Monoclinic GeSSe from first principles

GeSSe was modelled from SnSSe (Pm; itself made from SnS2 by substitution) by replacing Sn by Ge.

VASP relaxed the cell in r2SCAN+rVV10, with PBE PAW potentials (S, Ge_d, Se), a 500 eV cutoff, Gaussian smearing of 0.1 eV. That geometry also served for the hybrid HSEsol (VASP) and LDA (GPAW). A copy was also relaxed with rev-vdW-DF2 (VASP).

Computing times, on virtual CPUs of a shared Intel Xeon server
Method | k-points | One run
r2SCAN+rVV10 (VASP) | 5×9×3 | not given
rev-vdW-DF2 (VASP) | 5×9×3 | not given
LDA (GPAW) | 5×9×3 | 3.6 min on 4 CPUs
MS2 (VASP) | 5×9×3 | not given
HSEsol (VASP) | 3×5×2 | not given
One run is the wall time to compute the 12-atom cell from scratch, at fixed geometry with those k-points, plus any analysis of its bands, orbitals and charges, which differs between methods.

The formation energy's elemental references include the S8 molecule. The density of states is a broadened average over interpolated bands, and can be 20% or more from the value at the Fermi level itself.

The crystal is monoclinic, Pm (No. 6), with a = 6.065 Å, b = 3.507 Å, c = 12.053 Å, β = 90.3°. Its sites are S 1a (0.336, 0, 0.8841), 1b (0.172, 1/2, 0.1095), 1b (0.835, 1/2, 0.8845), 1b (0.828, 1/2, 0.3858); Se 1b (0.165, 1/2, 0.6236), 1a (0.329, 0, 0.3728), 1a (0.665, 0, 0.6243), 1a (0.671, 0, 0.1228); Ge 1a (0.006, 0, 0.9969), 1a (0.994, 0, 0.4991), 1b (0.501, 1/2, 0.9981), 1b (0.500, 1/2, 0.4985).

Property | Method and value
Band gap (eV) | r2SCAN+rVV10 gives 0.05, HSEsol gives 0.37, rev-vdW-DF2 gives 0.00, LDA gives 0.00
Formation energy (eV/atom) | r2SCAN+rVV10 gives −0.248, rev-vdW-DF2 gives −0.216
Volume per atom (Å³) | r2SCAN+rVV10 gives 21.36, rev-vdW-DF2 gives 21.36
Density of states within 0.4 eV of E_F (states/eV per atom) | rev-vdW-DF2 gives 0.25, LDA gives 0.25